YAgCr3O8 (P3m1)

The starting structure is that of LiYMo3O8 (P3m1), with Mo replaced by Cr, and Li replaced by Ag.

Method
VASP relaxed the atoms and the lattice in PBE+U, with PBE PAW potentials (O, Cr_pv, Y_sv, Ag), a 520 eV cutoff, Gaussian smearing of 0.05 eV, U = 3.7 eV on Cr d and 5×5×4 k-points along the computed cell's own vectors. r2SCAN was run once at that geometry, with no U, from the same starting spins. Its potential for Cr has the 3p shell in the core. The spins are collinear and spin–orbit coupling is left out, so no moment has an orbital part. An atom's moment is the part within a sphere round it, so the atoms' moments needn't add up to the cell's. In a test, such moments on V to Ni lay typically 0.2 to 0.4 μB from measured ordered moments. In a test, a search of spin orders like the one below ended with antiparallel spins for three in four known antiferromagnets, and with parallel ones for seven in eight ferromagnets.

Computing times, on virtual CPUs of a shared Intel Xeon server
Method | k-points | Work | Runs | Total CPU time
PBE+U (VASP) | 5×5×4 | 1 cell of 13 atoms, relaxed | 8 | 4.7 h
r2SCAN (VASP) | 5×5×4 | 1 cell of 13 atoms, fixed geometry | 1 | 19 min
A total includes any relaxation, mostly from another method's geometry, and further runs for band edges, spin states, other properties or references, whose cells and meshes can differ.

A machine-learned potential finds that the relaxed structure, once disturbed, distorts and gains about 38 meV per atom or more. In a metal, r2SCAN tends to overstate moments. The PBE+U formation energy is against the pure elements, each relaxed by the same method but with no U on Cr. It includes the fitted corrections of Wang et al. (2021) that the Materials Project uses: −0.687 eV for each O and −1.999 eV for each Cr. In a test on known compounds, such values lay typically 0.05 eV per atom from measured enthalpies, and over 0.18 in one case of ten. It doesn't show whether the crystal is stable against other compounds.

Structure
The crystal is trigonal, P3m1 (No. 156), with a = 5.884 Å, c = 5.350 Å. These and the sites are of the conventional cell, and the computed one has 13 atoms.

Element | Site | Position | Spin moment in PBE+U (μB) | Spin moment in r2SCAN (μB)
O | 1a | 0, 0, 0.0891 | −0.04 | −0.04
O | 3d | 0.0173, 0.5087, 0.0533 | −0.22 | −0.17
O | 1b | 1/3, 2/3, 0.4422 | −0.02 | 0.01
O | 3d | 0.3312, 0.1656, 0.4499 | −0.19 | −0.17
Cr | 3d | 0.1720, 0.3440, 0.2495 | 2.51 | 2.39
Y | 1c | 2/3, 1/3, 0.7465 | 0.03 | 0.04
Ag | 1a | 0, 0, 0.7160 | −0.19 | −0.17

Results
Net spin moment of the 13-atom cell: PBE+U gives 6.00 μB, r2SCAN gives 6.00 μB
Formation energy: PBE+U gives −2.097 eV/atom
Volume: PBE+U gives 12.34 Å³ per atom

In PBE+U the state given has parallel spins, and no gap or one of under 0.1 eV. Its spins started with sizes of 4 μB on Cr. The crystal was first relaxed from a start with parallel spins, and two other patterns of signs were then tried at that geometry. The first state is the one given. The nearest other had antiparallel spins that cancel, and lay 12 meV per atom of Cr above it. An order that wasn't tried may lie lower. The relaxation kept the symmetry of the atoms and their starting spins. Any distortions of under 0.02 Å were then averaged out.